Computed properties of Cd3Hg3Se4Te2 (P3m1)

This crystal was derived from Cd3Zn3Se4Te2 (P3m1; itself made from ZnSe by substitution) by replacing Zn by Hg.

We optimised the atoms and lattice with plane-wave r2SCAN in our DFT code, keeping the symmetry. We then ran MVS (VASP) on the result. For comparison we relaxed it with PBEsol (our DFT code) and the machine-learned potential PET-OMat-S.

Computing times, on virtual CPUs of a shared AMD EPYC server
Method | k-points | One run
r2SCAN (our DFT code) | 7×7×1 | 91 s on 1 CPU
PBEsol (our DFT code) | 7×7×1 | 42 s on 1 CPU
TASK (GPAW) | 7×7×1 | not given
MVS (VASP) | 7×7×1 | not given
HSE06 (VASP) | 4×4×1 | not given
PET-OMat-S | n/a | under 1 s on 1 CPU
One run is the wall time to compute the 12-atom cell from scratch, at fixed geometry with those k-points, plus any analysis of its bands, orbitals and charges, which differs between methods. Semilocal runs correct the energies, forces and stresses of HSE06 (VASP) for a coarse k-mesh, and a single run's time leaves them out.

Spin-orbit coupling is left out of the properties listed below, though the crystal holds Hg and Te. MVS is the meta-GGA “made very simple”, a forerunner of SCAN.

The crystal is trigonal (P3m1). Its primitive cell in extended XYZ format, in Å:
12
Lattice="4.4551 0 0 -2.2275 3.8582 0 0 0 21.7699" pbc="T T T"
Hg 0 0 0.005
Hg 2.228 1.286 6.944
Hg 0 2.572 14.808
Se 0 2.572 0.833
Se 2.228 1.286 4.281
Se 2.228 1.286 15.642
Se 0 0 19.088
Cd 0 2.572 3.491
Cd 0 0 10.881
Cd 2.228 1.286 18.309
Te 0 0 8.051
Te 0 2.572 11.959

At 0 K, r2SCAN finds no imaginary vibration at the zone centre.

Property | Method and value
Band gap (eV) | r2SCAN gives 0.00, PBEsol gives 0.00, MVS gives 0.60
Formation energy (eV/atom) | r2SCAN gives −0.449, PBEsol gives −0.332, PET-OMat-S gives −0.361
Volume per atom (Å³) | r2SCAN gives 31.18, PBEsol gives 30.36, PET-OMat-S gives 32.41
Bulk modulus (GPa) | PBEsol gives 47, PET-OMat-S gives 39
Harmonic-mean electron mass (m_e) | MVS gives 0.104
Harmonic-mean hole mass (m_e) | MVS gives 0.32
Shear modulus (GPa) | PBEsol gives 14, PET-OMat-S gives 14

It has no band gap in r2SCAN.